Relaxed structures: RbGeI3

In RbGeI3, every Rb atom was replaced by Na, Cs or Tl. Each began in the structure of RbGeI3, and the atoms and the lattice relaxed within its symmetry.

CsGeI3 (P21/m), relaxed in PBE (GPAW):
{"group": "P2_1/m", "cell": {"a": 7.214, "b": 8.457, "c": 8.598, "beta": 109.81}, "sites": [["Cs", "2e", 0.3014, 0.25, 0.6874], ["Ge", "2e", 0.0134, 0.75, 0.9354], ["I", "2e", 0.3443, 0.75, 0.8501], ["I", "4f", 0.1759, 0.5043, 0.2743]]}

CsGeI3 (P21/m), held on the lattice of RbGeI3, relaxed in PBE (GPAW):
{"group": "P2_1/m", "cell": {"a": 6.856, "b": 8.451, "c": 8.511, "beta": 110.11}, "sites": [["Cs", "2e", 0.288, 0.25, 0.6802], ["Ge", "2e", 0.0055, 0.75, 0.9423], ["I", "2e", 0.3498, 0.75, 0.854], ["I", "4f", 0.1889, 0.5059, 0.2742]]}
